Relaxed structures from a DFT study of interstitial P in Si2ON2 (Cmc21)

They can include metastable forms and reference structures, such as a clean host or a free molecule. Learned potentials proposed many of the starting structures, and made any amorphous part.

A periodic cell (N32O16PSi32, charge -3), relaxed in r2SCAN:
81
Lattice="8.8846 -5.5009 0 -8.8846 -5.5009 0 0 -5.5009 -9.712" pbc="T T T"
Si -2.934 -12.96 -9.694
Si 2.936 -12.961 -9.694
Si -1.583 -10.209 -9.685
Si 1.586 -10.21 -9.685
Si -2.805 -7.407 -9.703
Si 2.809 -7.407 -9.703
Si -1.374 -15.587 -9.624
Si 1.376 -15.587 -9.624
O -4.496 -12.55 -9.493
O 4.5 -12.552 -9.497
O 0.002 -9.928 -9.438
N -7.042 -11.717 -8.993
N 7.042 -11.715 -8.992
N -6.247 -8.968 -8.977
N 6.249 -8.969 -8.977
N -2.478 -8.946 -8.955
N 2.482 -8.947 -8.956
N -1.978 -11.717 -8.939
N 1.981 -11.718 -8.939
P 0.002 -15.257 -7.831
Si -1.584 -11.841 -7.268
Si 1.587 -11.841 -7.268
Si -5.982 -9.106 -7.279
Si 5.983 -9.106 -7.28
Si -2.822 -9.026 -7.269
Si 2.824 -9.025 -7.269
Si -1.399 -6.219 -7.309
Si 1.399 -6.217 -7.31
O 0.001 -12.04 -7.017
O -4.391 -9.313 -7.025
O 4.393 -9.313 -7.025
O 0.001 -6.987 -6.809
N -2.474 -13.096 -6.509
N 2.477 -13.095 -6.508
N -1.968 -10.329 -6.516
N 1.97 -10.329 -6.517
N -2.451 -7.537 -6.539
N 2.453 -7.537 -6.54
N -6.652 -10.428 -6.401
N 6.654 -10.428 -6.401
Si -2.858 -7.431 -4.887
Si 2.861 -7.431 -4.887
Si -1.581 -10.178 -4.846
Si 1.584 -10.178 -4.846
Si -6.033 -7.443 -4.84
Si 6.036 -7.443 -4.84
Si -1.609 -4.722 -4.844
Si 1.611 -4.723 -4.844
O 0.001 -4.473 -4.682
O 0.002 -9.874 -4.619
O -4.449 -7.153 -4.616
O 4.452 -7.153 -4.616
N -1.959 -11.683 -4.087
N 1.962 -11.683 -4.087
N -6.463 -8.926 -4.065
N -2.494 -8.938 -4.084
N 2.497 -8.938 -4.085
N 6.465 -8.927 -4.065
N -1.971 -6.21 -4.047
N 1.973 -6.21 -4.047
Si -2.897 -9.119 -2.402
Si 2.899 -9.118 -2.402
Si -1.582 -6.376 -2.395
Si 1.583 -6.376 -2.395
Si -7.288 -6.286 -2.391
Si 7.292 -6.286 -2.391
Si -2.809 -3.582 -2.41
Si 2.812 -3.582 -2.41
O 0.002 -12.068 -2.221
O -4.497 -9.365 -2.234
O 4.5 -9.363 -2.233
O 0.001 -6.675 -2.166
N -6.457 -7.606 -1.656
N -2.525 -7.594 -1.651
N 2.526 -7.594 -1.651
N 6.463 -7.607 -1.656
N -2.129 -10.389 -1.609
N 2.132 -10.389 -1.61
N -1.934 -4.855 -1.646
N 1.936 -4.854 -1.647
O 0.001 -9.56 -0.766

A periodic cell (N32O16PSi32, charge -1), relaxed in r2SCAN:
81
Lattice="8.8846 -5.5009 0 -8.8846 -5.5009 0 0 -5.5009 -9.712" pbc="T T T"
Si -1.576 -10.219 -9.704
P 0.024 -14.408 -9.527
O -4.486 -12.514 -9.539
O 4.477 -12.507 -9.547
O 0.003 -9.887 -9.46
N 1.921 -11.766 -8.98
N -6.956 -11.738 -8.989
N -1.939 -11.739 -8.956
N 6.946 -11.714 -8.977
N -6.063 -9.024 -9.002
N -2.527 -8.97 -8.966
N 2.533 -8.997 -8.979
N 6.087 -8.997 -8.982
O 0.092 -13.855 -8.049
Si -1.558 -11.873 -7.273
Si 1.492 -11.94 -7.307
Si -5.977 -9.112 -7.296
Si -2.88 -9.099 -7.279
Si 2.862 -9.138 -7.287
Si 5.962 -9.098 -7.281
Si 1.57 -6.358 -7.319
Si -1.574 -6.336 -7.309
O -0.004 -6.656 -7.049
O -4.427 -9.396 -6.915
O 4.415 -9.416 -6.916
O -0.028 -11.869 -6.748
N -6.894 -10.374 -6.561
N 1.976 -10.394 -6.567
N 6.905 -10.346 -6.552
N 2.471 -7.614 -6.561
N -2.505 -13.1 -6.539
N 2.477 -13.123 -6.547
N -2.005 -10.35 -6.538
N -2.485 -7.583 -6.549
Si -1.572 -10.198 -4.89
Si 1.563 -10.226 -4.914
Si -6.032 -7.466 -4.887
Si 2.87 -7.471 -4.894
Si -2.879 -7.446 -4.881
Si 6.023 -7.449 -4.871
Si -1.573 -4.704 -4.891
Si 1.583 -4.723 -4.9
O 0.007 -4.421 -4.663
O -0.001 -9.853 -4.636
O 4.444 -7.151 -4.633
O -4.457 -7.143 -4.637
N -1.951 -11.702 -4.117
N 1.931 -11.729 -4.132
N -6.412 -8.974 -4.125
N 2.498 -8.982 -4.145
N -2.492 -8.949 -4.123
N 6.432 -8.95 -4.114
N -1.975 -6.198 -4.116
N 1.964 -6.223 -4.128
Si -2.9 -9.101 -2.463
Si 2.91 -9.12 -2.485
Si -7.3 -6.361 -2.457
Si 1.58 -6.388 -2.457
Si 2.834 -3.63 -2.455
Si -1.582 -6.371 -2.447
Si 7.303 -6.34 -2.445
Si -2.824 -3.612 -2.447
O -0.002 -6.686 -2.272
O 0 -12.107 -2.203
O -4.473 -9.424 -2.235
O 4.486 -9.42 -2.247
N -2.038 -10.368 -1.694
N 2.067 -10.396 -1.714
N -6.436 -7.637 -1.693
N -2.538 -7.593 -1.694
N 2.536 -7.615 -1.712
N 6.435 -7.617 -1.685
N -1.931 -4.862 -1.671
N 1.938 -4.881 -1.684
Si 2.926 -7.463 -0.029
Si -2.928 -7.444 -0.013
Si -7.144 -4.679 -0.034
Si 1.577 -4.739 -0.004
Si 7.168 -4.653 -0.008
Si 2.853 -1.972 -0.029
Si -2.857 -1.948 -0.023

A periodic cell (N32O16PSi32, charge +1), relaxed in r2SCAN:
81
Lattice="8.8846 -5.5009 0 -8.8846 -5.5009 0 0 -5.5009 -9.712" pbc="T T T"
Si -2.815 -12.923 -9.708
O -4.391 -12.623 -9.467
O 0.004 -9.829 -9.481
O 0.001 -15.532 -9.401
O 4.433 -12.66 -9.444
P 0.535 -13.364 -9.069
N -2.422 -14.425 -8.954
N 2.235 -14.325 -8.986
N -6.85 -11.697 -8.963
N 1.877 -11.72 -8.971
N 6.882 -11.697 -8.95
N 2.535 -8.964 -8.98
N -2.491 -8.938 -8.962
N -1.896 -11.68 -8.929
O -4.549 -9.355 -7.256
Si -2.949 -9.054 -7.306
Si 2.915 -9.087 -7.296
Si 6.066 -9.075 -7.282
Si -6.125 -9.048 -7.276
Si 1.571 -6.354 -7.3
Si -1.584 -6.348 -7.285
Si -1.626 -11.763 -7.224
Si 1.494 -11.821 -7.229
O 4.491 -9.395 -7.082
O -0.004 -6.711 -7.118
O -0.064 -11.796 -6.775
N -7.001 -10.319 -6.558
N 2.523 -7.571 -6.556
N -2.465 -13.076 -6.519
N 2.432 -13.063 -6.511
N -2.131 -10.299 -6.488
N 2.016 -10.321 -6.539
N 6.978 -10.325 -6.535
N -2.547 -7.562 -6.533
Si 1.554 -10.156 -4.89
Si -1.6 -10.146 -4.86
Si -6.033 -7.409 -4.852
Si -2.891 -7.411 -4.853
Si 2.891 -7.422 -4.884
Si -1.569 -4.671 -4.857
Si 1.56 -4.667 -4.869
Si 6.031 -7.419 -4.849
O -0.018 -9.795 -4.679
O -4.465 -7.084 -4.615
O 4.457 -7.097 -4.622
O -0.001 -4.344 -4.582
N -1.933 -11.67 -4.1
N 1.911 -11.673 -4.118
N -6.379 -8.935 -4.118
N -2.505 -8.909 -4.085
N 2.501 -8.931 -4.13
N 6.391 -8.933 -4.102
N -1.963 -6.173 -4.109
N 1.964 -6.175 -4.147
Si 2.892 -9.083 -2.477
Si -7.316 -6.346 -2.454
Si 1.586 -6.319 -2.489
Si 2.893 -3.581 -2.45
Si -2.855 -9.067 -2.42
Si -1.562 -6.325 -2.447
Si 7.317 -6.332 -2.436
Si -2.863 -3.589 -2.435
O 0.019 -6.627 -2.266
O 0.003 -12.16 -2.155
O -4.427 -9.398 -2.165
O 4.448 -9.428 -2.178
N 2.565 -7.541 -1.754
N -1.933 -10.322 -1.673
N 1.95 -10.32 -1.707
N -6.368 -7.571 -1.69
N -2.459 -7.566 -1.664
N 6.378 -7.571 -1.683
N -1.938 -4.825 -1.67
N 1.964 -4.827 -1.692
Si 2.903 -7.382 -0.103
Si -7.312 -4.786 -0.065
Si -1.57 -4.668 -0.002
Si 7.271 -4.721 -0.003
Si 1.56 -4.638 -0.04
Si 2.933 -1.953 -0.024
Si -2.863 -1.947 -0.014

A periodic cell (N32O16PSi32, charge -2, atomic moments summing to 0.6 μB), relaxed in r2SCAN:
81
Lattice="8.8846 -5.5009 0 -8.8846 -5.5009 0 0 -5.5009 -9.712" pbc="T T T"
Si -2.952 -12.948 -9.702
Si 2.954 -12.948 -9.704
Si -1.579 -10.213 -9.686
Si 1.581 -10.213 -9.686
Si -2.806 -7.411 -9.707
Si 2.809 -7.412 -9.707
Si -7.437 -10.089 -9.632
Si 7.44 -10.09 -9.633
O -4.509 -12.518 -9.487
O 4.512 -12.517 -9.491
O 0.001 -9.91 -9.424
N -7.043 -11.714 -8.968
N 7.045 -11.713 -8.967
N -6.176 -8.976 -8.999
N -2.493 -8.953 -8.952
N 2.495 -8.953 -8.952
N 6.18 -8.977 -8.998
N -1.969 -11.726 -8.94
N 1.972 -11.727 -8.941
P 0.003 -14.91 -7.975
Si -1.579 -11.843 -7.267
Si 1.581 -11.843 -7.268
Si -5.987 -9.095 -7.292
Si -2.848 -9.07 -7.271
Si 2.85 -9.07 -7.271
Si 5.988 -9.095 -7.291
Si -1.535 -6.303 -7.284
Si 1.537 -6.303 -7.285
O 0.001 -11.985 -6.963
O -4.41 -9.342 -6.983
O 4.412 -9.342 -6.984
O 0.001 -6.696 -6.865
N -2.473 -13.098 -6.514
N 2.475 -13.098 -6.514
N -6.745 -10.405 -6.452
N 6.748 -10.405 -6.452
N -1.983 -10.341 -6.509
N 1.985 -10.341 -6.509
N -2.455 -7.584 -6.517
N 2.457 -7.583 -6.517
Si 2.867 -7.45 -4.854
Si -2.864 -7.45 -4.853
Si -1.58 -10.193 -4.843
Si 1.583 -10.192 -4.843
Si 6.036 -7.45 -4.843
Si -6.033 -7.45 -4.844
Si -1.597 -4.722 -4.849
Si 1.6 -4.722 -4.849
O 0.002 -4.444 -4.688
O 0.002 -9.87 -4.626
O -4.449 -7.149 -4.621
O 4.452 -7.149 -4.621
N -1.957 -11.696 -4.084
N 1.96 -11.696 -4.084
N -2.496 -8.954 -4.075
N 2.499 -8.954 -4.076
N -6.446 -8.943 -4.078
N 6.449 -8.943 -4.077
N -1.96 -6.214 -4.061
N 1.963 -6.214 -4.061
Si -2.907 -9.124 -2.395
Si 2.909 -9.124 -2.395
Si -1.578 -6.382 -2.399
Si 1.579 -6.381 -2.399
Si -7.291 -6.298 -2.393
Si 7.294 -6.298 -2.392
Si -2.807 -3.593 -2.413
Si 2.81 -3.593 -2.413
O 0.001 -12.076 -2.21
O -4.502 -9.382 -2.22
O 4.505 -9.38 -2.219
O 0.001 -6.7 -2.173
N -6.461 -7.614 -1.654
N -2.535 -7.593 -1.656
N 2.536 -7.593 -1.657
N 6.465 -7.615 -1.653
N -1.922 -4.859 -1.651
N 1.923 -4.859 -1.651
N -2.128 -10.397 -1.608
N 2.13 -10.397 -1.608
O 0.001 -9.612 -0.688

A periodic cell (N32O16PSi32, atomic moments summing to 0.6 μB), relaxed in r2SCAN:
81
Lattice="8.8846 -5.5009 0 -8.8846 -5.5009 0 0 -5.5009 -9.712" pbc="T T T"
O -4.511 -12.499 -9.572
O 4.512 -12.499 -9.573
P 0 -14.679 -9.428
O -0.001 -9.908 -9.447
N -1.946 -11.758 -8.969
N 1.949 -11.754 -8.968
N -6.946 -11.703 -8.982
N 6.948 -11.708 -8.982
N -6.059 -8.982 -8.978
N -2.516 -8.982 -8.973
N 2.513 -8.977 -8.972
N 6.056 -8.987 -8.98
O -0.006 -14.283 -7.954
Si -1.567 -11.862 -7.287
Si 1.57 -11.858 -7.286
Si -5.945 -9.094 -7.268
Si -2.852 -9.1 -7.283
Si 2.851 -9.095 -7.282
Si 5.945 -9.097 -7.269
Si -1.577 -6.329 -7.306
Si 1.576 -6.325 -7.305
O 0 -6.621 -7.064
O 0.001 -12.002 -6.94
O -4.397 -9.407 -6.913
O 4.395 -9.401 -6.913
N -2.474 -7.585 -6.554
N 2.473 -7.58 -6.553
N -2.5 -13.097 -6.548
N 2.503 -13.093 -6.548
N -6.874 -10.35 -6.546
N 6.87 -10.355 -6.546
N -1.953 -10.346 -6.548
N 1.953 -10.342 -6.547
Si -1.567 -10.195 -4.886
Si 1.568 -10.192 -4.885
Si 6.026 -7.45 -4.877
Si -6.026 -7.447 -4.876
Si -2.877 -7.444 -4.889
Si 2.878 -7.44 -4.888
Si -1.579 -4.711 -4.894
Si 1.576 -4.707 -4.893
O -0.002 -4.416 -4.675
O 0 -9.845 -4.623
O -4.451 -7.132 -4.628
O 4.452 -7.13 -4.629
N -1.932 -11.71 -4.134
N 1.935 -11.706 -4.133
N -2.51 -8.957 -4.137
N 2.509 -8.952 -4.136
N 6.428 -8.954 -4.125
N -6.433 -8.949 -4.125
N -1.959 -6.211 -4.117
N 1.96 -6.207 -4.116
Si -2.946 -9.092 -2.489
Si 2.943 -9.089 -2.487
Si -7.3 -6.335 -2.461
Si 7.299 -6.339 -2.461
Si -2.797 -3.615 -2.456
Si 2.794 -3.611 -2.456
Si -1.573 -6.387 -2.45
Si 1.572 -6.383 -2.449
O 0 -12 -2.185
O -4.514 -9.378 -2.234
O 4.511 -9.378 -2.23
O 0 -6.735 -2.23
N -2.137 -10.391 -1.723
N 2.131 -10.386 -1.722
N -6.485 -7.629 -1.686
N -2.518 -7.616 -1.688
N 2.518 -7.611 -1.687
N 6.486 -7.634 -1.687
N -1.921 -4.878 -1.682
N 1.918 -4.874 -1.681
Si -7.009 -4.677 -0.054
Si 7.006 -4.682 -0.056
Si -2.958 -7.434 -0.026
Si 2.959 -7.431 -0.026
Si -1.574 -4.734 -0.003
Si 1.572 -4.73 -0.002
Si -2.829 -1.969 -0.036
Si 2.829 -1.965 -0.035

A periodic cell (N32O16PSi32, charge +2, atomic moments summing to 0.6 μB), relaxed in r2SCAN:
81
Lattice="8.8846 -5.5009 0 -8.8846 -5.5009 0 0 -5.5009 -9.712" pbc="T T T"
O 0.008 -15.415 -9.473
O -4.421 -12.63 -9.457
O -0.009 -9.849 -9.464
O 4.465 -12.641 -9.421
P 0.51 -13.464 -9.133
N -2.432 -14.423 -8.955
N 2.187 -14.304 -8.98
N 1.85 -11.75 -8.964
N -6.882 -11.706 -8.953
N -1.927 -11.686 -8.953
N 6.934 -11.696 -8.96
N 2.514 -8.967 -8.965
N -2.486 -8.939 -8.973
Si -1.625 -11.78 -7.258
O -4.537 -9.373 -7.278
Si -2.926 -9.062 -7.319
Si 2.916 -9.056 -7.288
Si 6.055 -9.077 -7.279
Si -6.105 -9.047 -7.253
Si -1.578 -6.346 -7.279
Si 1.567 -6.346 -7.277
Si 1.568 -11.755 -7.199
O 4.48 -9.405 -7.079
O -0.001 -6.702 -7.083
O -0.021 -11.974 -6.962
N -2.477 -13.071 -6.526
N 2.458 -13.045 -6.518
N -7.004 -10.303 -6.549
N -2.061 -10.301 -6.514
N 1.994 -10.275 -6.516
N 6.977 -10.322 -6.538
N -2.548 -7.565 -6.545
N 2.536 -7.549 -6.542
Si -1.596 -10.153 -4.862
Si 1.56 -10.137 -4.852
Si -2.883 -7.414 -4.861
Si 2.894 -7.404 -4.866
Si 6.026 -7.418 -4.853
Si -1.572 -4.671 -4.857
Si 1.55 -4.656 -4.855
Si -6.019 -7.405 -4.841
O -0.016 -9.809 -4.663
O -4.454 -7.074 -4.614
O 4.457 -7.076 -4.603
O -0.008 -4.326 -4.578
N -1.921 -11.679 -4.112
N 1.92 -11.668 -4.118
N -6.38 -8.929 -4.114
N -2.519 -8.922 -4.103
N 2.505 -8.913 -4.107
N 6.374 -8.937 -4.111
N -1.938 -6.186 -4.116
N 1.945 -6.17 -4.13
Si 2.903 -9.077 -2.459
Si -7.311 -6.352 -2.456
Si 1.569 -6.317 -2.472
Si -2.874 -9.072 -2.437
Si -1.569 -6.332 -2.447
Si 7.321 -6.329 -2.446
Si -2.857 -3.583 -2.44
Si 2.884 -3.588 -2.444
O -4.439 -9.412 -2.165
O 4.454 -9.398 -2.15
O 0.01 -6.66 -2.192
O 0.008 -12.132 -2.148
N -1.949 -10.321 -1.685
N 1.979 -10.331 -1.702
N -6.381 -7.58 -1.685
N -2.482 -7.572 -1.674
N 6.392 -7.568 -1.688
N 2.531 -7.548 -1.709
N -1.935 -4.825 -1.685
N 1.953 -4.831 -1.677
Si 2.945 -7.351 -0.083
Si -7.294 -4.813 -0.074
Si -2.851 -7.423 -0.009
Si -1.58 -4.676 -0.016
Si 7.243 -4.715 -0.021
Si 1.542 -4.64 -0.029
Si 2.909 -1.966 -0.021
Si -2.828 -1.946 -0.019

A periodic cell (N32O16PSi32, charge +2, atomic moments summing to 0.5 μB), relaxed in r2SCAN:
81
Lattice="8.8846 -5.5009 0 -8.8846 -5.5009 0 0 -5.5009 -9.712" pbc="T T T"
Si -2.9 -12.933 -9.685
Si -7.378 -10.242 -9.691
Si -1.596 -10.23 -9.69
Si 7.267 -10.167 -9.681
Si -2.769 -7.498 -9.698
Si 2.866 -7.413 -9.689
O -0.046 -15.398 -9.409
O 4.417 -12.684 -9.42
O -4.465 -12.591 -9.43
O -0.004 -9.975 -9.381
P 4.056 -10.975 -8.961
N 2.416 -14.483 -8.907
N -2.541 -14.44 -8.91
N -6.984 -11.725 -8.92
N -1.983 -11.705 -8.926
N 6.819 -11.667 -8.91
N 2.272 -11.593 -8.915
N -2.466 -8.961 -8.916
N 2.524 -8.96 -8.902
Si -1.53 -11.829 -7.275
O 0.08 -12.145 -7.236
Si 1.649 -11.822 -7.201
Si -6.026 -9.123 -7.23
Si -2.87 -9.114 -7.238
Si 2.844 -9.008 -7.181
Si 6.033 -9.031 -7.216
Si -1.644 -6.329 -7.229
Si 1.5 -6.323 -7.245
O -4.451 -9.469 -7.074
O -0.072 -6.655 -7.053
O 4.434 -9.21 -6.921
N -2.397 -13.062 -6.467
N 2.546 -13.083 -6.499
N -6.992 -10.321 -6.492
N -1.904 -10.328 -6.501
N 1.979 -10.316 -6.479
N 6.883 -10.326 -6.483
N -2.56 -7.584 -6.498
N 2.406 -7.543 -6.462
Si -1.566 -10.174 -4.819
Si 1.571 -10.175 -4.803
Si -6.01 -7.433 -4.805
Si -2.888 -7.434 -4.812
Si 2.861 -7.404 -4.81
Si 6.017 -7.409 -4.818
Si -1.605 -4.675 -4.812
Si 1.532 -4.672 -4.818
O 0.006 -9.84 -4.576
O 4.437 -7.066 -4.626
O -0.034 -4.342 -4.567
O -4.452 -7.101 -4.53
N -1.942 -11.679 -4.059
N 1.921 -11.701 -4.073
N -6.404 -8.944 -4.077
N -2.509 -8.946 -4.073
N 2.516 -8.939 -4.075
N 6.344 -8.936 -4.066
N -1.954 -6.195 -4.069
N 1.918 -6.18 -4.057
Si -2.889 -9.091 -2.406
Si 2.853 -9.126 -2.415
Si -7.341 -6.359 -2.401
Si -1.602 -6.347 -2.398
Si 1.522 -6.335 -2.411
Si 7.305 -6.327 -2.398
Si -2.892 -3.596 -2.402
Si 2.864 -3.587 -2.416
O -4.461 -9.433 -2.151
O -0.021 -12.179 -2.12
O 4.42 -9.39 -2.09
O -0.03 -6.665 -2.11
N 2.439 -7.604 -1.659
N -1.972 -10.33 -1.633
N 1.918 -10.348 -1.642
N -6.412 -7.597 -1.635
N -2.53 -7.584 -1.642
N 6.377 -7.581 -1.646
N -1.955 -4.827 -1.645
N 1.923 -4.827 -1.649
Si 2.786 -7.596 -0.034
Si 1.54 -4.609 -0.015

A periodic cell (N32O16PSi32, charge +2, atomic moments summing to 0.6 μB), relaxed in r2SCAN:
81
Lattice="8.8846 -5.5009 0 -8.8846 -5.5009 0 0 -5.5009 -9.712" pbc="T T T"
Si -7.317 -10.152 -9.708
Si 1.557 -10.177 -9.706
Si -2.851 -7.425 -9.708
Si 2.867 -7.421 -9.698
O -0.007 -15.316 -9.519
O -4.453 -12.589 -9.466
O 4.465 -12.589 -9.455
O 0 -9.842 -9.429
N -2.51 -14.429 -8.956
N 2.514 -14.43 -8.959
N -6.966 -11.686 -8.974
N -1.938 -11.692 -8.971
N 1.951 -11.69 -8.98
N 6.973 -11.685 -8.967
N -2.498 -8.943 -8.966
N 2.511 -8.946 -8.97
Si -1.564 -11.842 -7.303
Si 1.571 -11.837 -7.32
Si -5.973 -9.086 -7.311
Si -2.849 -9.093 -7.295
Si 2.887 -9.107 -7.299
Si 6.013 -9.075 -7.294
Si 1.581 -6.37 -7.312
Si -1.558 -6.338 -7.302
O 0.01 -12.183 -7.051
O -4.421 -9.408 -7.007
O 4.452 -9.424 -7.019
O 0.013 -6.631 -6.993
N 2.522 -13.071 -6.553
N -6.889 -10.351 -6.556
N -2.481 -13.078 -6.524
N -1.923 -10.333 -6.541
N 1.958 -10.348 -6.532
N 6.941 -10.327 -6.542
N -2.488 -7.574 -6.544
N 2.507 -7.598 -6.54
Si -1.561 -10.18 -4.871
Si 1.558 -10.16 -4.877
Si -2.838 -7.463 -4.877
Si 2.915 -7.488 -4.877
Si -5.963 -7.359 -4.922
Si 6.04 -7.423 -4.86
Si 1.629 -4.838 -4.93
Si -1.662 -4.732 -4.88
O 0.007 -9.848 -4.611
O -4.429 -7.177 -4.568
O 4.468 -7.144 -4.6
O 0.02 -4.416 -4.611
P -8.445 -8.122 -4.224
N -1.917 -11.687 -4.099
N 1.884 -11.734 -4.096
N 2.525 -8.977 -4.105
N -2.472 -8.946 -4.116
N 6.48 -8.922 -4.096
N -6.705 -8.831 -4.113
N -1.959 -6.205 -4.104
N 2.008 -6.227 -4.093
Si -2.918 -9.072 -2.464
O -4.529 -9.39 -2.425
Si 2.926 -9.073 -2.429
Si -1.577 -6.357 -2.421
Si 1.573 -6.366 -2.415
Si -7.307 -6.264 -2.357
Si 7.271 -6.284 -2.406
Si -2.818 -3.578 -2.418
Si 2.788 -3.564 -2.39
O 4.494 -9.418 -2.233
O 0.001 -6.717 -2.239
O -0.013 -11.98 -2.103
N -2.051 -10.308 -1.657
N 2.009 -10.291 -1.654
N -6.425 -7.561 -1.663
N -2.548 -7.573 -1.687
N 2.543 -7.566 -1.681
N 6.417 -7.573 -1.669
N -1.894 -4.827 -1.684
N 1.887 -4.822 -1.688
Si -2.881 -7.421 -0.003
Si 2.901 -7.42 -0.005
Si -1.564 -4.679 0
Si 7.298 -4.657 -0.007

A periodic cell (N32O16PSi32, atomic moments summing to 0.5 μB), relaxed in r2SCAN:
81
Lattice="8.8846 -5.5009 0 -8.8846 -5.5009 0 0 -5.5009 -9.712" pbc="T T T"
O -0.017 -15.355 -9.474
O 4.408 -12.55 -9.497
O -4.438 -12.55 -9.493
O -0.014 -9.968 -9.221
N -2.508 -14.405 -8.975
N 2.474 -14.405 -8.972
N -6.919 -11.654 -8.975
N 6.891 -11.655 -8.977
N -1.973 -11.643 -8.988
N 1.946 -11.645 -8.983
N -2.642 -8.926 -8.96
N 2.608 -8.926 -8.958
Si -1.59 -11.783 -7.32
Si 1.559 -11.784 -7.318
Si -2.946 -9.054 -7.282
Si 2.912 -9.053 -7.28
Si -6.066 -9.049 -7.294
Si 6.033 -9.05 -7.295
Si -1.59 -6.313 -7.31
Si 1.559 -6.312 -7.309
O -0.016 -12.088 -7.067
O -0.015 -6.671 -7.094
O -4.507 -9.379 -6.982
O 4.473 -9.378 -6.984
N -2.49 -13.036 -6.554
N -6.997 -10.294 -6.551
N -1.989 -10.285 -6.554
N 1.956 -10.286 -6.552
N 6.966 -10.295 -6.554
N -2.532 -7.539 -6.551
N 2.456 -13.037 -6.549
N 2.499 -7.538 -6.548
Si -1.589 -10.136 -4.892
Si 1.556 -10.133 -4.89
Si -6.04 -7.39 -4.884
Si -2.895 -7.389 -4.877
Si 2.861 -7.389 -4.875
Si 6.007 -7.393 -4.888
Si -1.583 -4.647 -4.874
Si 1.551 -4.646 -4.872
O -0.017 -9.803 -4.661
O -4.468 -7.063 -4.633
O 4.436 -7.066 -4.635
O -0.016 -4.325 -4.592
N -1.948 -11.65 -4.135
N 1.914 -11.647 -4.131
N -6.404 -8.903 -4.129
N -2.51 -8.9 -4.127
N 2.473 -8.898 -4.123
N 6.369 -8.905 -4.133
N -1.968 -6.153 -4.122
N 1.938 -6.152 -4.118
Si -2.871 -9.051 -2.455
Si 2.835 -9.05 -2.451
Si -7.297 -6.298 -2.46
Si 7.263 -6.296 -2.463
Si -2.918 -3.546 -2.468
Si 2.884 -3.547 -2.464
Si -1.598 -6.297 -2.447
Si 1.562 -6.296 -2.445
O -0.017 -12.156 -2.188
O -4.437 -9.403 -2.22
O 4.402 -9.399 -2.222
O -0.018 -6.585 -2.201
N -1.94 -10.289 -1.698
N 1.907 -10.29 -1.696
N -2.501 -7.551 -1.695
N -6.309 -7.507 -1.734
N 2.465 -7.549 -1.691
N 6.278 -7.508 -1.738
N -2.006 -4.798 -1.694
N 1.969 -4.797 -1.691
P -0.018 -2.803 -0.511
Si -2.876 -7.392 -0.023
Si 2.845 -7.393 -0.02
Si 7.29 -4.651 -0.017
Si -7.324 -4.65 -0.015
Si -1.648 -4.6 -0.018
Si 1.617 -4.603 -0.013
Si -2.912 -1.899 -0.031
Si 2.881 -1.899 -0.028

A periodic cell (N32O16PSi32, charge -2, atomic moments summing to 0.5 μB), relaxed in r2SCAN:
81
Lattice="8.8846 -5.5009 0 -8.8846 -5.5009 0 0 -5.5009 -9.712" pbc="T T T"
Si -1.382 -15.567 -9.652
Si 1.415 -15.568 -9.652
Si -1.574 -10.213 -9.708
Si 1.607 -10.212 -9.708
O -4.441 -12.615 -9.507
O 4.475 -12.615 -9.504
O 0.016 -9.928 -9.478
N -6.931 -11.696 -8.986
N 6.964 -11.694 -8.986
N -2.472 -8.952 -8.958
N 2.507 -8.952 -8.958
N -1.989 -11.7 -8.941
N 2.022 -11.7 -8.942
N -6.243 -8.988 -8.933
N 6.274 -8.99 -8.933
O 0.02 -15.767 -8.587
Si -1.563 -11.862 -7.292
Si 1.595 -11.862 -7.293
Si -5.955 -9.117 -7.275
Si -2.827 -9.086 -7.282
Si 2.856 -9.086 -7.281
Si 5.986 -9.118 -7.275
Si -1.507 -6.327 -7.332
Si 1.535 -6.324 -7.333
O 0.016 -12.18 -7.063
O -4.385 -9.413 -6.954
O 4.415 -9.413 -6.953
O 0.014 -6.778 -6.916
N -2.471 -13.105 -6.525
N 2.504 -13.104 -6.525
N -6.879 -10.357 -6.526
N 6.909 -10.358 -6.525
N -1.906 -10.343 -6.532
N 1.936 -10.345 -6.532
N -2.47 -7.575 -6.547
N 2.499 -7.574 -6.548
Si -1.555 -10.199 -4.854
Si 1.587 -10.196 -4.854
Si -6.026 -7.455 -4.856
Si -2.87 -7.452 -4.884
Si 2.9 -7.451 -4.886
Si 6.057 -7.455 -4.856
Si -1.57 -4.717 -4.879
Si 1.601 -4.716 -4.879
O 0.016 -4.432 -4.663
O 0.016 -9.872 -4.599
O -4.449 -7.156 -4.629
O 4.479 -7.157 -4.631
N -1.923 -11.709 -4.103
N 1.954 -11.707 -4.104
N -6.417 -8.953 -4.099
N -2.478 -8.955 -4.112
N 2.51 -8.953 -4.111
N 6.448 -8.953 -4.099
N -2.007 -6.192 -4.11
N 2.039 -6.191 -4.11
Si -1.593 -6.346 -2.457
Si 1.624 -6.346 -2.457
Si -2.856 -9.126 -2.427
Si 2.887 -9.125 -2.425
O 0.015 -6.519 -2.432
Si -7.282 -6.334 -2.409
Si 7.314 -6.333 -2.408
Si -2.837 -3.602 -2.434
Si 2.868 -3.601 -2.434
O 0.016 -12.142 -2.189
O -4.445 -9.418 -2.238
O 4.476 -9.419 -2.239
N -2.014 -10.387 -1.655
N 2.044 -10.387 -1.656
N -6.398 -7.615 -1.677
N -2.531 -7.579 -1.704
N 2.562 -7.578 -1.703
N 6.43 -7.616 -1.677
N -1.949 -4.855 -1.664
N 1.98 -4.855 -1.664
P 0.015 -8.5 -0.582
Si -2.868 -7.478 -0.001
Si 2.901 -7.478 -0.001
Si -2.832 -1.916 -0.006
Si 2.865 -1.917 -0.006
